Crystal record: PbCd3Se2Te2 (R3m)

The starting structure is that of CdSe (Fm-3m), with 1/4 of the Cd replaced by Pb and 1/2 of the Se replaced by Te in one ordered arrangement.

PBE: plane-wave DFT (VASP), gave the structure
PET-OMat-S: machine-learned potential, relaxed for itself
r2SCAN: meta-GGA DFT (VASP), at the PBE geometry

Computing times, on virtual CPUs of a shared server
Method | k-points | One run
PBE (VASP) | 10×10×10 | 4.7 min on 2 CPUs
r2SCAN (VASP) | 10×10×10 | 4.7 min on 8 CPUs
PET-OMat-S | n/a | under 1 s on 1 CPU
One run is the wall time to compute the 8-atom cell from scratch, at fixed geometry with those k-points, plus any analysis of its bands, orbitals and charges, which differs between methods.

A machine-learned potential finds that this structure, once disturbed, distorts and gains at least 37 meV per atom. The density of states is a broadened average over interpolated bands, and can be 20% or more from the value at the Fermi level itself. The orbitals' densities at the program's own Fermi level add up to more than the PBE density of states. Two such values in three are over 10% too low, and some by half.

The crystal is trigonal, R3m (No. 160, hexagonal axes), with a = 4.274 Å, c = 41.923 Å. Its sites are Se 3a (0, 0, 0.1241), 3a (0, 0, 0.6304); Cd 3a (0, 0, 0.0002), 3a (0, 0, 0.7519), 3a (0, 0, 0.4942); Te 3a (0, 0, 0.3763), 3a (0, 0, 0.8702); Pb 3a (0, 0, 0.2526).

Formation energy (eV/atom): PBE gives −0.392, PET-OMat-S gives −0.392
Volume per atom (Å³): PBE gives 27.63, PET-OMat-S gives 27.76
Density of states at E_F (states/eV per atom): PBE gives 0.15, r2SCAN gives 0.08

It has no band gap in PBE, and the states at the Fermi level are mainly Te p and Se p.

At 0 K, PET-OMat-S finds it unstable, with imaginary vibration at the zone centre (down to 38i cm⁻¹).